Relaxed structures: SrCaPI

One point defect at a time was put into SrCaPI: P vacancy; Sr vacancy. The perfect cell has 28 atoms. Its lattice was held, and the atoms relaxed.

A neutral P vacancy in SrCaPI (R3m), 28-atom cell, relaxed in r2SCAN (VASP):
{"group": "R3", "cell": {"a": 11.689, "c": 22.929}, "sites": [["Ca", "3a", 0, 0, 0.7465], ["Ca", "9b", 0.0476, 0.8096, 0.414], ["Ca", "9b", 0.134, 0.4174, 0.7493], ["I", "3a", 0, 0, 0.5138], ["I", "9b", 0.0465, 0.8111, 0.1797], ["I", "9b", 0.1451, 0.4299, 0.5145], ["P", "9b", 0.0492, 0.8091, 0.6881], ["P", "9b", 0.142, 0.4265, 0.0217], ["Sr", "3a", 0, 0, 0.286], ["Sr", "9b", 0.0487, 0.8067, 0.9517], ["Sr", "9b", 0.1434, 0.4285, 0.2849]]}

A neutral P vacancy in SrCaPI (R3m), 28-atom cell, relaxed in PBEsol (Quantum ESPRESSO):
{"group": "R3", "cell": {"a": 11.515, "c": 22.576}, "sites": [["Ca", "3a", 0, 0, 0.7472], ["Ca", "9b", 0.0477, 0.8096, 0.4147], ["Ca", "9b", 0.1349, 0.4186, 0.7498], ["I", "3a", 0, 0, 0.5135], ["I", "9b", 0.0463, 0.8108, 0.1796], ["I", "9b", 0.1449, 0.4298, 0.5142], ["P", "9b", 0.0494, 0.8091, 0.6882], ["P", "9b", 0.142, 0.4264, 0.0218], ["Sr", "3a", 0, 0, 0.2855], ["Sr", "9b", 0.0487, 0.807, 0.9513], ["Sr", "9b", 0.1435, 0.4285, 0.2844]]}

A neutral Sr vacancy in SrCaPI (R3m), 28-atom cell, spin-polarized, relaxed in r2SCAN (VASP):
{"group": "R3", "cell": {"a": 11.689, "c": 22.929}, "sites": [["Ca", "3a", 0, 0, 0.746], ["Ca", "9b", 0.0454, 0.8066, 0.4154], ["Ca", "9b", 0.1505, 0.4315, 0.7492], ["I", "3a", 0, 0, 0.5145], ["I", "9b", 0.0486, 0.8079, 0.1789], ["I", "9b", 0.1428, 0.4295, 0.5138], ["P", "3a", 0, 0, 0.0196], ["P", "9b", 0.0501, 0.8109, 0.6873], ["P", "9b", 0.1402, 0.4269, 0.0251], ["Sr", "9b", 0.05, 0.8072, 0.9508], ["Sr", "9b", 0.1436, 0.425, 0.2845]]}

A neutral Sr vacancy in SrCaPI (R3m), 28-atom cell, spin-polarized, relaxed in PBEsol (Quantum ESPRESSO):
{"group": "R3", "cell": {"a": 11.515, "c": 22.576}, "sites": [["Ca", "3a", 0, 0, 0.7467], ["Ca", "9b", 0.0447, 0.8065, 0.4159], ["Ca", "9b", 0.149, 0.4313, 0.7502], ["I", "3a", 0, 0, 0.5142], ["I", "9b", 0.0481, 0.8081, 0.1789], ["I", "9b", 0.1437, 0.4296, 0.5136], ["P", "3a", 0, 0, 0.0199], ["P", "9b", 0.0506, 0.8113, 0.6873], ["P", "9b", 0.1393, 0.4267, 0.0247], ["Sr", "9b", 0.0508, 0.8078, 0.9503], ["Sr", "9b", 0.1436, 0.4247, 0.2837]]}
